Relaxed structures: BaMn2Sn2

One point defect at a time was put into BaMn2Sn2: Sn-on-Mn antisite; He interstitial. The perfect cell has 25 atoms. Its lattice was held, and the atoms relaxed.

A neutral Sn-on-Mn antisite in BaMn2Sn2 (I4/mmm), 25-atom cell, spin-polarized, relaxed in PBEsol:
{"group": "I-4", "cell": {"a": 10.297, "c": 11.496}, "sites": [["Ba", "2d", 0, 0.5, 0.75], ["Ba", "8g", 0.0981, 0.7999, 0.248], ["Mn", "2b", 0, 0, 0.5], ["Mn", "8g", 0.0917, 0.2959, 0.4953], ["Mn", "8g", 0.1036, 0.3068, 0.9986], ["Sn", "2a", 0, 0, 0], ["Sn", "4f", 0, 0.5, 0.1221], ["Sn", "8g", 0.0996, 0.8029, 0.623], ["Sn", "8g", 0.1084, 0.7836, 0.8784]]}

A neutral Sn-on-Mn antisite in BaMn2Sn2 (I4/mmm), 25-atom cell, spin-polarized, relaxed in r2SCAN:
{"group": "I-4", "cell": {"a": 10.627, "c": 11.772}, "sites": [["Ba", "2d", 0, 0.5, 0.75], ["Ba", "8g", 0.0988, 0.7997, 0.249], ["Mn", "2b", 0, 0, 0.5], ["Mn", "8g", 0.0952, 0.2972, 0.4957], ["Mn", "8g", 0.1027, 0.3052, 0.9992], ["Sn", "2a", 0, 0, 0], ["Sn", "4f", 0, 0.5, 0.1249], ["Sn", "8g", 0.0988, 0.802, 0.6245], ["Sn", "8g", 0.1062, 0.7872, 0.8749]]}

A neutral He interstitial in BaMn2Sn2 (I4/mmm), 25-atom cell, spin-polarized, relaxed in PBEsol:
26
Lattice="2.3026 6.9078 5.7482 -6.9078 2.3026 5.7482 6.9078 -2.3026 5.7482" pbc="T T T"
Mn 2.335 0.036 2.71
Mn 0 2.303 2.807
Sn 0.075 -0.016 4.175
Ba -2.307 2.304 5.631
Ba 2.307 2.301 5.631
Sn 4.605 4.605 7.007
Sn 4.638 -0.033 7.148
Sn -4.638 4.638 7.148
Sn 0.034 0.031 7.151
Sn -0.034 4.574 7.151
Mn 2.337 0.096 8.547
Mn 4.573 2.266 8.458
Mn -2.337 4.509 8.547
Mn 2.266 4.639 8.458
Mn 0.097 6.877 8.547
Mn 0 2.303 8.554
He 4.605 4.605 9.597
Sn -2.303 6.908 9.824
Sn -2.318 2.228 9.921
Sn 6.833 2.318 9.923
Sn 2.318 2.378 9.921
Ba 0.001 4.609 11.377
Ba 4.605 4.605 11.818
Mn 0.037 6.874 14.206
Mn 2.206 4.636 14.296
Ba 2.301 6.904 17.125

A neutral He interstitial in BaMn2Sn2 (I4/mmm), 25-atom cell, spin-polarized, relaxed in r2SCAN:
26
Lattice="2.3763 7.1289 5.8862 -7.1289 2.3763 5.8862 7.1289 -2.3763 5.8862" pbc="T T T"
Mn 2.395 0.035 2.791
Mn 0 2.376 2.865
Sn 0.053 -0.012 4.312
Ba -2.374 2.381 5.772
Ba 2.374 2.371 5.772
Sn 4.753 4.753 7.143
Sn 0.025 0.021 7.279
Sn 4.776 -0.024 7.275
Sn -0.025 4.731 7.279
Sn -4.776 4.776 7.275
Mn 4.734 2.341 8.677
Mn 2.342 4.772 8.678
Mn 2.4 0.075 8.753
Mn 0 2.376 8.751
Mn -2.4 4.677 8.753
Mn 0.077 7.11 8.754
He 4.753 4.753 9.787
Sn -2.376 7.129 10.118
Sn -2.389 2.324 10.197
Sn 2.389 2.429 10.197
Sn 7.075 2.389 10.199
Ba -0.005 0.001 11.656
Ba 0.005 4.751 11.656
Ba 4.753 4.753 12.071
Mn 2.3 4.772 14.64
Mn 0.035 7.11 14.564
